Relaxed structures: HfZrTi2O8

One point defect at a time was put into HfZrTi2O8: O vacancy (site 2 of 2); Ti vacancy (site 1 of 2); Ti vacancy (site 2 of 2). The perfect cell has 24 atoms. Its lattice was held, and the atoms relaxed.

A neutral Ti vacancy (site 1 of 2) in HfZrTi2O8 (I-4), 24-atom cell, spin-polarized, relaxed in PBE:
23
Lattice="-2.4931 -2.4931 -5.2792 2.4931 2.4931 -5.2792 4.9861 -4.9861 0" pbc="T T T"
O 1.239 -0.826 -9.688
O 3.606 -4.048 -9.585
Zr 2.493 0 -7.903
O 0.872 -1.142 -7.021
O 3.882 -3.845 -6.795
O 3.398 -6.205 -6.235
O 1.588 -3.768 -6.235
O 3.441 -1.111 -6.179
O 1.546 1.111 -6.179
Hf 0.011 -4.954 -5.274
Ti 2.649 -2.525 -5.32
Ti 7.324 -2.461 -5.32
Hf -0.011 -0.032 -5.274
O 1.254 -1.667 -4.409
O 3.873 -3.431 -4.306
O 3.909 -6.011 -3.66
O 1.077 -3.961 -3.66
O 3.833 -0.867 -3.58
O 1.153 0.867 -3.58
Zr 4.986 -2.493 -2.674
Ti 2.493 0 -2.647
O 1.621 -1.351 -1.742
O 3.597 -3.634 -1.516

A neutral Ti vacancy (site 2 of 2) in HfZrTi2O8 (I-4), 24-atom cell, spin-polarized, relaxed in PBE:
23
Lattice="-2.4931 -2.4931 -5.2792 2.4931 2.4931 -5.2792 4.9861 -4.9861 0" pbc="T T T"
O 3.572 -3.958 -9.553
O 1.414 -1.028 -9.553
Zr 2.511 -4.954 -7.924
Zr 2.475 -0.032 -7.924
O 4.097 -3.77 -6.954
O 0.889 -1.216 -6.954
O 3.609 -6.133 -6.388
O 1.377 1.147 -6.388
O 1.612 -3.839 -6.171
O 3.374 -1.147 -6.171
Ti 2.493 -2.493 -5.269
Hf 0 0 -5.236
O 3.829 -3.372 -4.344
O 1.157 -1.615 -4.344
O 3.875 -5.914 -3.615
O 1.112 0.928 -3.615
O 1.247 -4.179 -3.521
O 3.739 -0.807 -3.521
Ti 2.647 -5.013 -2.599
Ti 2.339 0.027 -2.599
O 3.43 -3.595 -1.736
O 1.556 -1.391 -1.736
Hf 2.493 -2.493 -0.027
